Crystal record: Ru7Co (Cmmm)

This crystal was built from Fe7Co (Cmmm; itself made from Fe by substitution) by replacing Fe by Ru.

How was it computed?
PBEsol: plane-wave DFT (GPAW), gave the structure
MACE-MPA-0: machine-learned potential, relaxed for itself
r2SCAN: meta-GGA DFT (VASP), at the PBEsol geometry
PBE: plane-wave DFT (VASP), relaxed for itself

Computing times, on virtual CPUs of a shared server
Method | k-points | One run
PBEsol (GPAW) | 16×16×2 | 8.7 min on 8 CPUs
PBE (VASP) | 16×16×2 | not given
r2SCAN (VASP) | 16×16×2 | not given
MACE-MPA-0 | n/a | under 1 s on 1 CPU
One run is the wall time to compute the 8-atom cell from scratch, at fixed geometry with those k-points, plus any analysis of its bands, orbitals and charges, which differs between methods.

A machine-learned potential finds that this structure, once disturbed, distorts and gains at least 462 meV per atom. The density of states is a broadened average over interpolated bands, and can be 20% or more from the value at the Fermi level itself. The spins were started parallel, and another order may lie lower.

Where are the atoms?
{"space_group": "Cmmm (No. 65)", "abc_angstrom": [2.702, 4.488, 17.805], "angles": [90, 90, 90], "sites": [["Ru", "4k", 0, 0, 0.2543], ["Ru", "4l", 0, 0.5, 0.3809], ["Ru", "4l", 0, 0.5, 0.1272], ["Ru", "2a", 0, 0, 0], ["Co", "2d", 0, 0, 0.5]]}

What is known of its stability?
At 0 K, MACE-MPA-0 finds it unstable, with imaginary vibration at the zone centre (down to 215i cm⁻¹). In PBEsol it is unstable against its elements.

What does the calculation predict?
Formation energy (eV/atom): PBEsol gives 0.531, MACE-MPA-0 gives 0.487
Spin moment per atom (μB): PBEsol gives 0.66, r2SCAN gives 0.99, PBE gives 0.74
Volume per atom (Å³): PBEsol gives 13.50, MACE-MPA-0 gives 14.15, PBE gives 13.91
Density of states at E_F (states/eV per atom): PBEsol gives 1.54, r2SCAN gives 0.98, PBE gives 1.46

It has no band gap in PBEsol, and the states at the Fermi level are mainly Ru d.